In2SbCl (Fmmm)

In2SbCl was derived from In2PCl (Fmmm; itself made from InTe by substitution) by replacing P by Sb.

Method
PBEsol: plane-wave DFT (VASP), gave the structure
MACE-MPA-0: machine-learned potential, relaxed for itself

Computing times, on virtual CPUs of a shared server
Method | k-points | One run
PBEsol (VASP) | 7×7×7 | 3.3 min on 2 CPUs
SCAN (VASP) | 7×7×7 | 12 min on 4 CPUs
MACE-MPA-0 | n/a | under 1 s on 1 CPU
One run is the wall time to compute the 8-atom cell from scratch, at fixed geometry with those k-points, plus any analysis of its bands, orbitals and charges, which differs between methods.

The density of states is a broadened average over interpolated bands, and can be 20% or more from the value at the Fermi level itself.

Properties
Formation energy (eV/atom): PBEsol gives −0.294, MACE-MPA-0 gives −0.351
Volume per atom (Å³): PBEsol gives 27.72, MACE-MPA-0 gives 30.37
Density of states at E_F (states/eV per atom): PBEsol gives 0.40

It has no band gap in PBEsol, and the states at the Fermi level are mainly In s, Sb p and In p.

Stability
At 0 K, MACE-MPA-0 finds it unstable, with imaginary vibration at the zone centre (down to 34i cm⁻¹).

Structure
The crystal is orthorhombic (Fmmm). Its primitive cell in JSON:
{"lattice_angstrom": [[0.0, 6.0256, 4.9719], [3.7016, 0.0, 4.9719], [3.7016, 6.0256, 0.0]], "species": ["Sb", "Sb", "Cl", "Cl", "In", "In", "In", "In"], "fractional": [[0.7028, 0.2972, 0.7028], [0.2972, 0.7028, 0.2972], [0.1823, 0.1823, 0.8177], [0.8177, 0.8177, 0.1823], [0.25, 0.25, 0.25], [0.75, 0.75, 0.75], [0.727, 0.273, 0.273], [0.273, 0.727, 0.727]]}